Relaxed structures: Mo3RuCN3

In Mo3RuCN3, every Mo atom was replaced by Nb or Ta. Each began in the structure of Mo3RuCN3, and the atoms and the lattice relaxed within its symmetry.

Mo3RuCN3 (Pm), relaxed in PBEsol (our DFT code):
{"group": "Pm", "cell": {"a": 4.951, "b": 2.86, "c": 5.666, "beta": 93.44}, "sites": [["C", "1b", 0.6583, 0.5, 0.7505], ["Mo", "1a", 0.5104, 0, 0.0068], ["Mo", "1b", 0.0048, 0.5, 0.9912], ["Mo", "1b", 0.9859, 0.5, 0.4952], ["N", "1a", 0.1543, 0, 0.7599], ["N", "1a", 0.1637, 0, 0.2561], ["N", "1b", 0.703, 0.5, 0.2123], ["Ru", "1a", 0.4863, 0, 0.5281]]}

Mo3RuCN3 (Pm), relaxed in optPBE-vdW (VASP):
{"group": "Pm", "cell": {"a": 5.022, "b": 2.897, "c": 5.756, "beta": 93.56}, "sites": [["C", "1b", 0.6587, 0.5, 0.7514], ["Mo", "1a", 0.511, 0, 0.0067], ["Mo", "1b", 0.0048, 0.5, 0.9904], ["Mo", "1b", 0.9839, 0.5, 0.4945], ["N", "1a", 0.1531, 0, 0.7604], ["N", "1a", 0.1636, 0, 0.2552], ["N", "1b", 0.7046, 0.5, 0.2101], ["Ru", "1a", 0.4869, 0, 0.5313]]}

Mo3RuCN3 (Pm), relaxed in HSE06 (our DFT code):
{"group": "Pm", "cell": {"a": 4.961, "b": 2.839, "c": 5.703, "beta": 92.71}, "sites": [["C", "1b", 0.6603, 0.5, 0.7574], ["Mo", "1a", 0.5127, 0, 0.0117], ["Mo", "1b", 0.0052, 0.5, 0.9864], ["Mo", "1b", 0.9864, 0.5, 0.4906], ["N", "1a", 0.1522, 0, 0.7517], ["N", "1a", 0.1621, 0, 0.2479], ["N", "1b", 0.7091, 0.5, 0.2094], ["Ru", "1a", 0.4786, 0, 0.545]]}

Nb3RuCN3 (Pm), unstable to distortion according to a learned potential, relaxed in PBEsol (our DFT code):
{"group": "Pm", "cell": {"a": 5.055, "b": 2.934, "c": 5.687, "beta": 91.95}, "sites": [["C", "1b", 0.656, 0.5, 0.7379], ["N", "1a", 0.1567, 0, 0.7483], ["N", "1a", 0.1683, 0, 0.257], ["N", "1b", 0.6877, 0.5, 0.2328], ["Nb", "1a", 0.5033, 0, 0.0084], ["Nb", "1b", 0.0046, 0.5, 0.999], ["Nb", "1b", 0.9967, 0.5, 0.4996], ["Ru", "1a", 0.4932, 0, 0.5169]]}

Nb3RuCN3 (Pm), unstable to distortion according to a learned potential, relaxed in optPBE-vdW (VASP):
{"group": "Pm", "cell": {"a": 5.12, "b": 2.971, "c": 5.766, "beta": 92.15}, "sites": [["C", "1b", 0.6566, 0.5, 0.7381], ["N", "1a", 0.1547, 0, 0.7482], ["N", "1a", 0.1684, 0, 0.2568], ["N", "1b", 0.6909, 0.5, 0.2301], ["Nb", "1a", 0.5044, 0, 0.0091], ["Nb", "1b", 0.0054, 0.5, 0.9988], ["Nb", "1b", 0.9944, 0.5, 0.4994], ["Ru", "1a", 0.4919, 0, 0.5195]]}

Nb3RuCN3 (Pm), unstable to distortion according to a learned potential, relaxed in HSE06 (our DFT code):
{"group": "Pm", "cell": {"a": 5.055, "b": 2.943, "c": 5.685, "beta": 92.52}, "sites": [["C", "1b", 0.6536, 0.5, 0.7347], ["N", "1a", 0.1561, 0, 0.7471], ["N", "1a", 0.1716, 0, 0.2597], ["N", "1b", 0.693, 0.5, 0.2316], ["Nb", "1a", 0.5062, 0, 0.0085], ["Nb", "1b", 0.0062, 0.5, 0.999], ["Nb", "1b", 0.9929, 0.5, 0.4998], ["Ru", "1a", 0.487, 0, 0.5196]]}

Ta3RuCN3 (Pm), relaxed in PBEsol (our DFT code):
{"group": "Pm", "cell": {"a": 5.181, "b": 2.915, "c": 5.659, "beta": 94.01}, "sites": [["C", "1b", 0.6603, 0.5, 0.7384], ["N", "1a", 0.1243, 0, 0.7768], ["N", "1a", 0.1603, 0, 0.267], ["N", "1b", 0.6792, 0.5, 0.2325], ["Ru", "1a", 0.5544, 0, 0.4826], ["Ta", "1a", 0.4857, 0, 0.9845], ["Ta", "1b", 0.0097, 0.5, 0.5105], ["Ta", "1b", 0.9928, 0.5, 0.0076]]}

Ta3RuCN3 (Pm), relaxed in optPBE-vdW (VASP):
{"group": "Pm", "cell": {"a": 5.273, "b": 2.952, "c": 5.729, "beta": 93.66}, "sites": [["C", "1b", 0.6612, 0.5, 0.7414], ["N", "1a", 0.1264, 0, 0.7755], ["N", "1a", 0.1549, 0, 0.266], ["N", "1b", 0.679, 0.5, 0.231], ["Ru", "1a", 0.5608, 0, 0.4846], ["Ta", "1a", 0.4852, 0, 0.9849], ["Ta", "1b", 0.0072, 0.5, 0.5099], ["Ta", "1b", 0.9919, 0.5, 0.0068]]}

Ta3RuCN3 (Pm), relaxed in HSE06 (our DFT code):
{"group": "Pm", "cell": {"a": 5.229, "b": 2.92, "c": 5.648, "beta": 94.02}, "sites": [["C", "1b", 0.6602, 0.5, 0.7429], ["N", "1a", 0.1238, 0, 0.7772], ["N", "1a", 0.1537, 0, 0.2683], ["N", "1b", 0.6796, 0.5, 0.2335], ["Ru", "1a", 0.5659, 0, 0.4794], ["Ta", "1a", 0.4851, 0, 0.9813], ["Ta", "1b", 0.0066, 0.5, 0.5106], ["Ta", "1b", 0.9917, 0.5, 0.0069]]}

Nb3RuCN3 (Pm), held on the lattice of Mo3RuCN3, relaxed in r2SCAN (our DFT code):
{"group": "Pm", "cell": {"a": 4.984, "b": 2.872, "c": 5.717, "beta": 93.25}, "sites": [["C", "1b", 0.6582, 0.5, 0.7308], ["N", "1a", 0.1326, 0, 0.7709], ["N", "1a", 0.1718, 0, 0.266], ["N", "1b", 0.6787, 0.5, 0.2375], ["Nb", "1a", 0.4928, 0, 0.9913], ["Nb", "1b", 0.0101, 0.5, 0.5079], ["Nb", "1b", 0.9967, 0.5, 0.0052], ["Ru", "1a", 0.5257, 0, 0.4904]]}

Nb3RuCN3 (Pm), held on the lattice of Mo3RuCN3, relaxed in PBEsol (our DFT code):
{"group": "Pm", "cell": {"a": 4.951, "b": 2.86, "c": 5.666, "beta": 93.43}, "sites": [["C", "1b", 0.6578, 0.5, 0.732], ["N", "1a", 0.1327, 0, 0.77], ["N", "1a", 0.1725, 0, 0.2646], ["N", "1b", 0.6789, 0.5, 0.238], ["Nb", "1a", 0.4934, 0, 0.9919], ["Nb", "1b", 0.0109, 0.5, 0.5073], ["Nb", "1b", 0.9975, 0.5, 0.0054], ["Ru", "1a", 0.523, 0, 0.4907]]}

Nb3RuCN3 (Pm), held on the lattice of Mo3RuCN3, relaxed in optPBE-vdW (VASP):
{"group": "Pm", "cell": {"a": 5.022, "b": 2.897, "c": 5.756, "beta": 93.57}, "sites": [["C", "1b", 0.6584, 0.5, 0.7321], ["N", "1a", 0.1316, 0, 0.7714], ["N", "1a", 0.1709, 0, 0.2654], ["N", "1b", 0.6797, 0.5, 0.2361], ["Nb", "1a", 0.493, 0, 0.9912], ["Nb", "1b", 0.0104, 0.5, 0.5079], ["Nb", "1b", 0.9971, 0.5, 0.0054], ["Ru", "1a", 0.5257, 0, 0.4905]]}

Nb3RuCN3 (Pm), held on the lattice of Mo3RuCN3, relaxed in HSE06 (our DFT code):
{"group": "Pm", "cell": {"a": 4.962, "b": 2.839, "c": 5.703, "beta": 92.72}, "sites": [["C", "1b", 0.6588, 0.5, 0.7306], ["N", "1a", 0.128, 0, 0.7758], ["N", "1a", 0.1725, 0, 0.2664], ["N", "1b", 0.676, 0.5, 0.2396], ["Nb", "1a", 0.4887, 0, 0.9883], ["Nb", "1b", 0.0143, 0.5, 0.5102], ["Nb", "1b", 0.9937, 0.5, 0.0063], ["Ru", "1a", 0.5347, 0, 0.4827]]}
